Relaxed structures: BaAgSi

The outermost plane of Ag on both faces of a (11-20) film of BaAgSi was replaced by Cu, Zn or Au. The film has 30 atoms in its cell. They relaxed, at the in-plane lattice that an earlier step gave it.

A (11-20) film of BaAgSi, about 11 Å thick (on the ordered crystal's own axes), relaxed in PBEsol:
30
Lattice="9.7286 0 0 0 7.5769 0 0 0 21.7491" pbc="T T F"
Ba 0 3.788 6.475
Ba 4.864 3.788 6.475
Si 2.432 1.42 6.553
Si 7.296 6.157 6.553
Ag 7.296 1.015 6.754
Ag 2.432 6.562 6.754
Ba 0 0 8.717
Ba 4.864 0 8.717
Ag 2.432 2.536 8.73
Si 7.296 2.567 8.671
Si 2.432 5.01 8.671
Ag 7.296 5.041 8.73
Si 2.432 1.249 10.875
Ag 7.296 1.307 10.875
Ba 0 3.788 10.875
Ba 4.864 3.788 10.875
Ag 2.432 6.27 10.875
Si 7.296 6.328 10.875
Ba 0 0 13.032
Ba 4.864 0 13.032
Ag 2.432 2.536 13.019
Ag 7.296 5.041 13.019
Si 7.296 2.567 13.078
Si 2.432 5.01 13.078
Ag 7.296 1.015 14.995
Ag 2.432 6.562 14.995
Si 2.432 1.42 15.196
Si 7.296 6.157 15.196
Ba 0 3.788 15.274
Ba 4.864 3.788 15.274

A (11-20) film of BaAgSi, about 11 Å thick (on the ordered crystal's own axes), relaxed in r2SCAN:
30
Lattice="9.7286 0 0 0 7.5769 0 0 0 21.7491" pbc="T T F"
Ba 0 3.788 6.348
Ba 4.864 3.788 6.348
Si 2.432 1.419 6.444
Si 7.296 6.158 6.444
Ag 7.296 1.026 6.675
Ag 2.432 6.551 6.675
Si 7.296 2.576 8.625
Si 2.432 5.001 8.625
Ba 0 0 8.671
Ba 4.864 0 8.671
Ag 2.432 2.516 8.665
Ag 7.296 5.061 8.665
Si 2.432 1.264 10.875
Ag 7.296 1.314 10.875
Ba 0 3.788 10.875
Ba 4.864 3.788 10.875
Ag 2.432 6.263 10.875
Si 7.296 6.313 10.875
Ba 0 0 13.078
Ba 4.864 0 13.078
Ag 2.432 2.516 13.084
Si 7.296 2.576 13.124
Si 2.432 5.001 13.124
Ag 7.296 5.061 13.084
Ag 7.296 1.026 15.074
Ag 2.432 6.551 15.074
Si 2.432 1.419 15.305
Si 7.296 6.158 15.305
Ba 0 3.788 15.401
Ba 4.864 3.788 15.401

A (11-20) film of BaAgSi, about 11 Å thick (on the ordered crystal's own axes), with Cu for the outermost Ag, relaxed in PBEsol:
30
Lattice="9.7286 0 0 0 7.5769 0 0 0 21.7985" pbc="T T F"
Ba 0 3.788 6.549
Ba 4.864 3.788 6.549
Si 2.432 1.279 6.672
Si 7.296 6.297 6.672
Cu 7.296 0.974 7
Cu 2.432 6.603 7
Ba 0 0 8.75
Ba 4.864 0 8.75
Si 7.296 2.528 8.665
Si 2.432 5.049 8.665
Ag 2.432 2.567 8.76
Ag 7.296 5.01 8.76
Si 2.432 1.258 10.899
Ag 7.296 1.312 10.899
Ba 0 3.788 10.899
Ba 4.864 3.788 10.899
Ag 2.432 6.264 10.899
Si 7.296 6.319 10.899
Ba 0 0 13.049
Ba 4.864 0 13.049
Ag 2.432 2.567 13.038
Ag 7.296 5.01 13.038
Si 7.296 2.528 13.134
Si 2.432 5.049 13.134
Cu 7.296 0.974 14.799
Cu 2.432 6.603 14.799
Si 2.432 1.279 15.127
Si 7.296 6.297 15.127
Ba 0 3.788 15.249
Ba 4.864 3.788 15.249

A (11-20) film of BaAgSi, about 11 Å thick (on the ordered crystal's own axes), with Cu for the outermost Ag, relaxed in r2SCAN:
30
Lattice="9.7286 0 0 0 7.5769 0 0 0 21.7985" pbc="T T F"
Ba 0 3.788 6.424
Ba 4.864 3.788 6.424
Si 2.432 1.265 6.566
Si 7.296 6.312 6.566
Cu 7.296 0.984 6.926
Cu 2.432 6.593 6.926
Si 7.296 2.53 8.608
Si 2.432 5.047 8.608
Ba 0 0 8.708
Ba 4.864 0 8.708
Ag 2.432 2.549 8.697
Ag 7.296 5.028 8.697
Si 2.432 1.268 10.899
Ag 7.296 1.328 10.899
Ba 0 3.788 10.899
Ba 4.864 3.788 10.899
Ag 2.432 6.249 10.899
Si 7.296 6.309 10.899
Ba 0 0 13.091
Ba 4.864 0 13.091
Ag 2.432 2.549 13.101
Ag 7.296 5.028 13.101
Si 7.296 2.53 13.19
Si 2.432 5.047 13.19
Cu 7.296 0.984 14.872
Cu 2.432 6.593 14.872
Si 2.432 1.265 15.232
Si 7.296 6.312 15.232
Ba 0 3.788 15.375
Ba 4.864 3.788 15.375

A (11-20) film of BaAgSi, about 11 Å thick (on the ordered crystal's own axes), with Zn for the outermost Ag, relaxed in PBEsol:
30
Lattice="9.7286 0 0 0 7.5769 0 0 0 21.7985" pbc="T T F"
Ba 0 3.788 6.523
Ba 4.864 3.788 6.523
Si 2.432 1.359 6.601
Si 7.296 6.218 6.601
Zn 7.296 0.962 6.906
Zn 2.432 6.615 6.906
Si 7.296 2.562 8.672
Si 2.432 5.015 8.672
Ba 0 0 8.796
Ba 4.864 0 8.796
Ag 2.432 2.54 8.762
Ag 7.296 5.037 8.762
Si 2.432 1.254 10.899
Ag 7.296 1.286 10.899
Ba 0 3.788 10.899
Ba 4.864 3.788 10.899
Ag 2.432 6.29 10.899
Si 7.296 6.323 10.899
Ba 0 0 13.002
Ba 4.864 0 13.002
Ag 2.432 2.54 13.037
Ag 7.296 5.037 13.037
Si 7.296 2.562 13.127
Si 2.432 5.015 13.127
Zn 7.296 0.962 14.893
Zn 2.432 6.615 14.893
Si 2.432 1.359 15.197
Si 7.296 6.218 15.197
Ba 0 3.788 15.276
Ba 4.864 3.788 15.276

A (11-20) film of BaAgSi, about 11 Å thick (on the ordered crystal's own axes), with Zn for the outermost Ag, relaxed in r2SCAN:
30
Lattice="9.7286 0 0 0 7.5769 0 0 0 21.7985" pbc="T T F"
Ba 0 3.788 6.391
Ba 4.864 3.788 6.391
Si 2.432 1.34 6.497
Si 7.296 6.237 6.497
Zn 7.296 0.966 6.832
Zn 2.432 6.611 6.832
Si 7.296 2.56 8.605
Si 2.432 5.017 8.605
Ag 2.432 2.527 8.698
Ag 7.296 5.05 8.698
Ba 0 0 8.753
Ba 4.864 0 8.753
Si 2.432 1.271 10.899
Ag 7.296 1.297 10.899
Ba 0 3.788 10.899
Ba 4.864 3.788 10.899
Ag 2.432 6.28 10.899
Si 7.296 6.306 10.899
Ba 0 0 13.046
Ba 4.864 0 13.046
Ag 2.432 2.527 13.1
Ag 7.296 5.05 13.1
Si 7.296 2.56 13.194
Si 2.432 5.017 13.194
Zn 7.296 0.966 14.967
Zn 2.432 6.611 14.967
Si 2.432 1.34 15.301
Si 7.296 6.237 15.301
Ba 0 3.788 15.408
Ba 4.864 3.788 15.408

A (11-20) film of BaAgSi, about 11 Å thick (on the ordered crystal's own axes), with Au for the outermost Ag, relaxed in PBEsol:
30
Lattice="9.7286 0 0 0 7.5769 0 0 0 21.7985" pbc="T T F"
Si 2.432 1.335 6.54
Ba 0 3.788 6.488
Ba 4.864 3.788 6.488
Si 7.296 6.242 6.54
Au 7.296 1.031 6.896
Au 2.432 6.546 6.896
Ag 2.432 2.495 8.715
Si 7.296 2.619 8.714
Si 2.432 4.958 8.714
Ag 7.296 5.082 8.715
Ba 0 0 8.758
Ba 4.864 0 8.758
Si 2.432 1.248 10.899
Ag 7.296 1.326 10.899
Ba 0 3.788 10.899
Ba 4.864 3.788 10.899
Ag 2.432 6.251 10.899
Si 7.296 6.329 10.899
Ba 0 0 13.041
Ba 4.864 0 13.041
Ag 2.432 2.495 13.084
Si 7.296 2.619 13.085
Si 2.432 4.958 13.085
Ag 7.296 5.082 13.084
Au 7.296 1.031 14.903
Au 2.432 6.546 14.903
Si 2.432 1.335 15.258
Ba 0 3.788 15.31
Ba 4.864 3.788 15.31
Si 7.296 6.242 15.258

A (11-20) film of BaAgSi, about 11 Å thick (on the ordered crystal's own axes), with Au for the outermost Ag, relaxed in r2SCAN:
30
Lattice="9.7286 0 0 0 7.5769 0 0 0 21.7985" pbc="T T F"
Si 2.432 1.321 6.431
Ba 0 3.788 6.358
Ba 4.864 3.788 6.358
Si 7.296 6.256 6.431
Au 7.296 1.047 6.814
Au 2.432 6.53 6.814
Ag 2.432 2.479 8.646
Ag 7.296 5.098 8.646
Ba 0 0 8.712
Ba 4.864 0 8.712
Si 7.296 2.618 8.666
Si 2.432 4.959 8.666
Si 2.432 1.266 10.899
Ag 7.296 1.331 10.899
Ba 0 3.788 10.899
Ba 4.864 3.788 10.899
Ag 2.432 6.246 10.899
Si 7.296 6.311 10.899
Ba 0 0 13.086
Ba 4.864 0 13.086
Si 7.296 2.618 13.133
Si 2.432 4.959 13.133
Ag 2.432 2.479 13.153
Ag 7.296 5.098 13.153
Au 7.296 1.047 14.984
Au 2.432 6.53 14.984
Si 2.432 1.321 15.367
Ba 0 3.788 15.441
Ba 4.864 3.788 15.441
Si 7.296 6.256 15.367
